Relaxed structures: Sc3ZnAl2

Films of Sc3ZnAl2 with (110) faces were cut to different thicknesses. Each has the bulk's composition, and bare surfaces. The in-plane lattice was held at the bulk's, and all atoms relaxed.

Sc3ZnAl2 (P4/mmm), relaxed in r2SCAN+rVV10:
{"group": "P4/mmm", "cell": {"a": 3.302, "c": 10.359}, "sites": [["Al", "2h", 0.5, 0.5, 0.1714], ["Sc", "1a", 0, 0, 0], ["Sc", "2g", 0, 0, 0.3409], ["Zn", "1d", 0.5, 0.5, 0.5]]}

The (110) surface of Sc3ZnAl2 (P4/mmm), 4.6 Å film, relaxed in r2SCAN:
12
Lattice="10.3912 0 0 0 4.6808 0 0 0 15.321" pbc="T T F"
Sc 0 2.34 6.047
Sc 3.478 2.34 6.348
Sc 6.913 2.34 6.348
Zn 5.196 0 6.75
Al 1.596 0 6.784
Al 8.795 0 6.784
Al 1.596 2.34 8.537
Al 8.795 2.34 8.537
Zn 5.196 2.34 8.571
Sc 3.478 0 8.973
Sc 6.913 0 8.973
Sc 0 0 9.274

The (110) surface of Sc3ZnAl2 (P4/mmm), 4.6 Å film, relaxed in PBEsol:
12
Lattice="10.3128 0 0 0 4.6421 0 0 0 15.321" pbc="T T F"
Sc 0 2.321 6.031
Sc 3.422 2.321 6.395
Sc 6.891 2.321 6.395
Al 1.541 0 6.774
Zn 5.156 0 6.785
Al 8.772 0 6.774
Al 1.541 2.321 8.547
Zn 5.156 2.321 8.536
Al 8.772 2.321 8.547
Sc 3.422 0 8.926
Sc 6.891 0 8.926
Sc 0 0 9.29

The (110) surface of Sc3ZnAl2 (P4/mmm), 4.6 Å film, relaxed in r2SCAN+rVV10:
12
Lattice="10.3598 0 0 0 4.6699 0 0 0 15.321" pbc="T T F"
Sc 0 2.335 6.049
Sc 3.472 2.335 6.333
Sc 6.888 2.335 6.333
Al 1.602 0 6.788
Zn 5.18 0 6.758
Al 8.758 0 6.788
Al 1.602 2.335 8.533
Al 8.758 2.335 8.533
Zn 5.18 2.335 8.563
Sc 3.472 0 8.988
Sc 6.888 0 8.988
Sc 0 0 9.272

The (110) surface of Sc3ZnAl2 (P4/mmm), 7.0 Å film, relaxed in r2SCAN:
18
Lattice="10.3912 0 0 0 4.6808 0 0 0 17.6421" pbc="T T F"
Sc 0 2.34 6.428
Al 1.765 0 6.48
Al 8.626 0 6.48
Sc 3.516 2.34 6.462
Sc 6.875 2.34 6.462
Zn 5.196 0 6.55
Sc 0 0 8.821
Sc 3.554 0 8.821
Sc 6.837 0 8.821
Al 1.772 2.34 8.821
Zn 5.196 2.34 8.821
Al 8.619 2.34 8.821
Zn 5.196 0 11.092
Al 1.765 0 11.162
Al 8.626 0 11.162
Sc 0 2.34 11.214
Sc 3.516 2.34 11.18
Sc 6.875 2.34 11.18

The (110) surface of Sc3ZnAl2 (P4/mmm), 7.0 Å film, relaxed in PBEsol:
18
Lattice="10.3128 0 0 0 4.6421 0 0 0 17.6421" pbc="T T F"
Al 1.75 0 6.499
Al 8.563 0 6.499
Sc 0 2.321 6.465
Sc 3.495 2.321 6.492
Sc 6.818 2.321 6.492
Zn 5.156 0 6.575
Sc 0 0 8.821
Sc 3.527 0 8.821
Sc 6.785 0 8.821
Al 1.76 2.321 8.821
Zn 5.156 2.321 8.821
Al 8.553 2.321 8.821
Al 1.75 0 11.144
Zn 5.156 0 11.067
Al 8.563 0 11.144
Sc 3.495 2.321 11.15
Sc 6.818 2.321 11.15
Sc 0 2.321 11.177

The (110) surface of Sc3ZnAl2 (P4/mmm), 7.0 Å film, relaxed in r2SCAN+rVV10:
18
Lattice="10.3598 0 0 0 4.6699 0 0 0 17.6421" pbc="T T F"
Sc 0 2.335 6.422
Al 1.76 0 6.482
Al 8.6 0 6.482
Sc 3.507 2.335 6.462
Sc 6.853 2.335 6.462
Zn 5.18 0 6.561
Sc 0 0 8.821
Sc 3.542 0 8.821
Sc 6.818 0 8.821
Al 1.764 2.335 8.821
Zn 5.18 2.335 8.821
Al 8.596 2.335 8.821
Zn 5.18 0 11.081
Al 1.76 0 11.16
Al 8.6 0 11.16
Sc 0 2.335 11.22
Sc 3.507 2.335 11.18
Sc 6.853 2.335 11.18

The (110) surface of Sc3ZnAl2 (P4/mmm), 9.3 Å film, relaxed in r2SCAN+rVV10:
24
Lattice="10.3598 0 0 0 4.6699 0 0 0 19.9631" pbc="T T F"
Sc 0 2.335 6.253
Sc 3.512 2.335 6.32
Sc 6.848 2.335 6.32
Al 1.731 0 6.606
Zn 5.18 0 6.638
Al 8.628 0 6.606
Al 1.762 2.335 8.606
Zn 5.18 2.335 8.592
Al 8.598 2.335 8.606
Sc 3.537 0 8.943
Sc 6.823 0 8.943
Sc 0 0 8.967
Sc 0 2.335 10.996
Sc 3.537 2.335 11.02
Sc 6.823 2.335 11.02
Al 1.762 0 11.357
Zn 5.18 0 11.371
Al 8.598 0 11.357
Zn 5.18 2.335 13.325
Al 1.731 2.335 13.357
Al 8.628 2.335 13.357
Sc 3.512 0 13.643
Sc 6.848 0 13.643
Sc 0 0 13.71
